Relaxed structures: NbW2C2N

In NbW2C2N, every Nb atom was replaced by V or Ru. Each began in the structure of NbW2C2N, and the atoms and the lattice relaxed within its symmetry.

NbW2C2N (Amm2), relaxed in SOGGA (VASP):
{"group": "Amm2", "cell": {"a": 2.832, "b": 8.729, "c": 5.04}, "sites": [["C", "4e", 0.5, 0.1705, 0.8374], ["N", "2b", 0.5, 0, 0.3272], ["Nb", "2a", 0, 0, 0.6659], ["W", "4d", 0, 0.167, 0.1661]]}

NbW2C2N (Amm2), relaxed in HSE06 (our DFT code):
{"group": "Amm2", "cell": {"a": 2.833, "b": 8.752, "c": 5.05}, "sites": [["C", "4e", 0.5, 0.1705, 0.1625], ["N", "2b", 0.5, 0, 0.6735], ["Nb", "2a", 0, 0, 0.3336], ["W", "4d", 0, 0.1671, 0.834]]}

NbW2C2N (Amm2), relaxed in HISS (our DFT code):
{"group": "Amm2", "cell": {"a": 2.824, "b": 8.722, "c": 5.032}, "sites": [["C", "4e", 0.5, 0.1705, 0.1624], ["N", "2b", 0.5, 0, 0.6737], ["Nb", "2a", 0, 0, 0.3334], ["W", "4d", 0, 0.1672, 0.834]]}

VW2C2N (Amm2), relaxed in PBEsol (our DFT code):
{"group": "Amm2", "cell": {"a": 2.775, "b": 8.526, "c": 4.921}, "sites": [["C", "4e", 0.5, 0.1634, 0.1702], ["N", "2b", 0.5, 0, 0.6602], ["V", "2a", 0, 0, 0.333], ["W", "4d", 0, 0.1667, 0.8333]]}

VW2C2N (Amm2), relaxed in SOGGA (VASP):
{"group": "Amm2", "cell": {"a": 2.773, "b": 8.512, "c": 4.912}, "sites": [["C", "4e", 0.5, 0.1632, 0.1704], ["N", "2b", 0.5, 0, 0.6596], ["V", "2a", 0, 0, 0.333], ["W", "4d", 0, 0.1667, 0.8333]]}

VW2C2N (Amm2), relaxed in HSE06 (our DFT code):
{"group": "Amm2", "cell": {"a": 2.771, "b": 8.524, "c": 4.917}, "sites": [["C", "4e", 0.5, 0.1634, 0.1704], ["N", "2b", 0.5, 0, 0.6608], ["V", "2a", 0, 0, 0.3317], ["W", "4d", 0, 0.1666, 0.8333]]}

VW2C2N (Amm2), relaxed in HISS (our DFT code):
{"group": "Amm2", "cell": {"a": 2.759, "b": 8.492, "c": 4.896}, "sites": [["C", "4e", 0.5, 0.1635, 0.1704], ["N", "2b", 0.5, 0, 0.6616], ["V", "2a", 0, 0, 0.3309], ["W", "4d", 0, 0.1667, 0.8334]]}

RuW2C2N (Amm2), unstable to distortion according to a learned potential, relaxed in PBEsol (our DFT code):
{"group": "Amm2", "cell": {"a": 2.802, "b": 8.581, "c": 4.996}, "sites": [["C", "4e", 0.5, 0.1704, 0.8385], ["N", "2b", 0.5, 0, 0.3165], ["Ru", "2a", 0, 0, 0.6732], ["W", "4d", 0, 0.1675, 0.1667]]}

RuW2C2N (Amm2), unstable to distortion according to a learned potential, relaxed in SOGGA (VASP):
{"group": "Amm2", "cell": {"a": 2.8, "b": 8.565, "c": 4.984}, "sites": [["C", "4e", 0.5, 0.1699, 0.8381], ["N", "2b", 0.5, 0, 0.3175], ["Ru", "2a", 0, 0, 0.6729], ["W", "4d", 0, 0.1675, 0.1667]]}

RuW2C2N (Amm2), unstable to distortion according to a learned potential, relaxed in HSE06 (our DFT code):
{"group": "Amm2", "cell": {"a": 2.799, "b": 8.567, "c": 4.998}, "sites": [["C", "4e", 0.5, 0.1709, 0.8388], ["N", "2b", 0.5, 0, 0.315], ["Ru", "2a", 0, 0, 0.6745], ["W", "4d", 0, 0.1679, 0.1664]]}

RuW2C2N (Amm2), unstable to distortion according to a learned potential, relaxed in HISS (our DFT code):
{"group": "Amm2", "cell": {"a": 2.789, "b": 8.529, "c": 4.98}, "sites": [["C", "4e", 0.5, 0.1711, 0.8389], ["N", "2b", 0.5, 0, 0.3145], ["Ru", "2a", 0, 0, 0.6753], ["W", "4d", 0, 0.1682, 0.1663]]}

VW2C2N (Amm2), held on the lattice of NbW2C2N, relaxed in r2SCAN (our DFT code):
{"group": "Amm2", "cell": {"a": 2.846, "b": 8.795, "c": 5.078}, "sites": [["C", "4e", 0.5, 0.1657, 0.832], ["N", "2b", 0.5, 0, 0.3348], ["V", "2a", 0, 0, 0.6691], ["W", "4d", 0, 0.1671, 0.166]]}

VW2C2N (Amm2), held on the lattice of NbW2C2N, relaxed in PBEsol (our DFT code):
{"group": "Amm2", "cell": {"a": 2.834, "b": 8.747, "c": 5.052}, "sites": [["C", "4e", 0.5, 0.1651, 0.8315], ["N", "2b", 0.5, 0, 0.3363], ["V", "2a", 0, 0, 0.668], ["W", "4d", 0, 0.167, 0.1663]]}

VW2C2N (Amm2), held on the lattice of NbW2C2N, relaxed in SOGGA (VASP):
{"group": "Amm2", "cell": {"a": 2.832, "b": 8.729, "c": 5.04}, "sites": [["C", "4e", 0.5, 0.1649, 0.8313], ["N", "2b", 0.5, 0, 0.3369], ["V", "2a", 0, 0, 0.6678], ["W", "4d", 0, 0.167, 0.1663]]}

VW2C2N (Amm2), held on the lattice of NbW2C2N, relaxed in HSE06 (our DFT code):
{"group": "Amm2", "cell": {"a": 2.833, "b": 8.752, "c": 5.05}, "sites": [["C", "4e", 0.5, 0.1652, 0.1687], ["N", "2b", 0.5, 0, 0.6647], ["V", "2a", 0, 0, 0.3303], ["W", "4d", 0, 0.1669, 0.8338]]}

VW2C2N (Amm2), held on the lattice of NbW2C2N, relaxed in HISS (our DFT code):
{"group": "Amm2", "cell": {"a": 2.824, "b": 8.722, "c": 5.032}, "sites": [["C", "4e", 0.5, 0.1654, 0.1685], ["N", "2b", 0.5, 0, 0.666], ["V", "2a", 0, 0, 0.3291], ["W", "4d", 0, 0.1669, 0.8339]]}
